Relaxed structures: GeSi7

In GeSi7, one Ge atom in 4 was replaced by C, In or Sb. All runs used one cell of 32 atoms, in which the atoms and the lattice relaxed.

C substituting for Ge in GeSi7 (R3), 1 in 4, relaxed in PBEsol:
{"group": "R3", "cell": {"a": 9.22, "c": 22.778}, "sites": [["C", "3a", 0, 0, 0.1725], ["Ge", "3a", 0, 0, 0.4346], ["Ge", "3a", 0, 0, 0.6759], ["Ge", "3a", 0, 0, 0.924], ["Si", "3a", 0, 0, 0.0879], ["Si", "3a", 0, 0, 0.3292], ["Si", "3a", 0, 0, 0.5701], ["Si", "3a", 0, 0, 0.8201], ["Si", "9b", 0.0079, 0.2663, 0.4429], ["Si", "9b", 0.0214, 0.2697, 0.6877], ["Si", "9b", 0.0286, 0.2216, 0.1898], ["Si", "9b", 0.0505, 0.4359, 0.6039], ["Si", "9b", 0.0883, 0.6814, 0.9792], ["Si", "9b", 0.0959, 0.6988, 0.2245], ["Si", "9b", 0.1041, 0.704, 0.7268], ["Si", "9b", 0.1093, 0.7109, 0.4738]]}

In substituting for Ge in GeSi7 (R3), 1 in 4, relaxed in PBEsol:
{"group": "R3", "cell": {"a": 9.46, "c": 22.89}, "sites": [["Ge", "3a", 0, 0, 0.0665], ["Ge", "3a", 0, 0, 0.3222], ["Ge", "3a", 0, 0, 0.5742], ["In", "3a", 0, 0, 0.8255], ["Si", "3a", 0, 0, 0.1749], ["Si", "3a", 0, 0, 0.4278], ["Si", "3a", 0, 0, 0.6793], ["Si", "3a", 0, 0, 0.9437], ["Si", "9b", 0.0192, 0.7587, 0.1894], ["Si", "9b", 0.027, 0.7648, 0.9407], ["Si", "9b", 0.0314, 0.7667, 0.6918], ["Si", "9b", 0.0351, 0.7689, 0.4414], ["Si", "9b", 0.0814, 0.3851, 0.4761], ["Si", "9b", 0.0949, 0.3983, 0.724], ["Si", "9b", 0.0993, 0.3969, 0.9735], ["Si", "9b", 0.108, 0.3943, 0.2249]]}

Sb substituting for Ge in GeSi7 (R3), 1 in 4, relaxed in PBEsol:
{"group": "R3", "cell": {"a": 9.445, "c": 23.003}, "sites": [["Ge", "3a", 0, 0, 0.0717], ["Ge", "3a", 0, 0, 0.3236], ["Ge", "3a", 0, 0, 0.5753], ["Sb", "3a", 0, 0, 0.8206], ["Si", "3a", 0, 0, 0.1768], ["Si", "3a", 0, 0, 0.428], ["Si", "3a", 0, 0, 0.6801], ["Si", "3a", 0, 0, 0.9339], ["Si", "9b", 0.0222, 0.7616, 0.4411], ["Si", "9b", 0.0233, 0.7617, 0.1913], ["Si", "9b", 0.0273, 0.7634, 0.9418], ["Si", "9b", 0.0277, 0.764, 0.6918], ["Si", "9b", 0.0823, 0.375, 0.4737], ["Si", "9b", 0.0976, 0.3984, 0.7233], ["Si", "9b", 0.0992, 0.3978, 0.9743], ["Si", "9b", 0.1036, 0.396, 0.2261]]}
